Trigonal TiMoSi6C8 from first principles

The starting structure is that of SiC (R3m), with 1/8 of the Si replaced by Ti and 1/8 of the Si replaced by Mo in one ordered arrangement.

How was it computed?
We optimised the atoms and lattice with plane-wave r2SCAN in VASP, keeping the symmetry. For comparison we relaxed it with PBEsol (VASP) and the machine-learned potential MACE-MPA-0.

Computing times, on virtual CPUs of a shared Intel Xeon server
Method | k-points | One run
r2SCAN (VASP) | 11×11×11 | 3.6 min on 16 CPUs
PBEsol (VASP) | 11×11×11 | 3.1 min on 16 CPUs
r2SCAN-L (VASP) | 11×11×11 | 7.9 min on 8 CPUs
MACE-MPA-0 | n/a | under 1 s on 1 CPU
One run is the wall time to compute the 16-atom cell from scratch, at fixed geometry with those k-points, plus any analysis of its bands, orbitals and charges, which differs between methods.

The formation energy's elemental references include diamond-cubic C. The density of states is a broadened average over interpolated bands, and can be 20% or more from the value at the Fermi level itself.

Where are the atoms?
The crystal is trigonal (R3m). Its primitive cell in extended XYZ format, in Å:
16
Lattice="1.5546 2.6927 0 -1.5546 2.6927 0 0 -1.7951 21.0011" pbc="T T T"
C 0 3.59 18.75
C 0 1.795 8.7
C 0 0 6.2
C 0 3.59 3.255
C 0 3.59 11.209
C 0 1.795 0.764
C 0 0 16.238
C 0 1.795 13.73
Si 0 3.59 13.108
Si 0 1.795 2.702
Si 0 1.795 15.624
Si 0 1.795 10.594
Si 0 0 18.143
Si 0 0 8.077
Ti 0 3.59 5.366
Mo 0 3.59 20.862

What is known of its stability?
At 0 K, MACE-MPA-0 finds no imaginary vibration in a supercell of 64 atoms.

What does the calculation predict?
Method | Formation energy (eV/atom) | Volume per atom (Å³) | Bulk modulus (GPa) | Density of states within 0.4 eV of E_F (states/eV per atom)
r2SCAN | −0.181 | 10.99 | n/a | 0.14
PBEsol | −0.086 | 10.94 | n/a | 0.15
MACE-MPA-0 | −0.125 | 11.15 | 195 | n/a

It has no band gap in r2SCAN, and the states at the Fermi level are mainly Mo d and Ti d. The tight-binding model GFN1-xTB disagrees on the density of states within 0.4 eV of E_F, giving 0.39 states/eV per atom.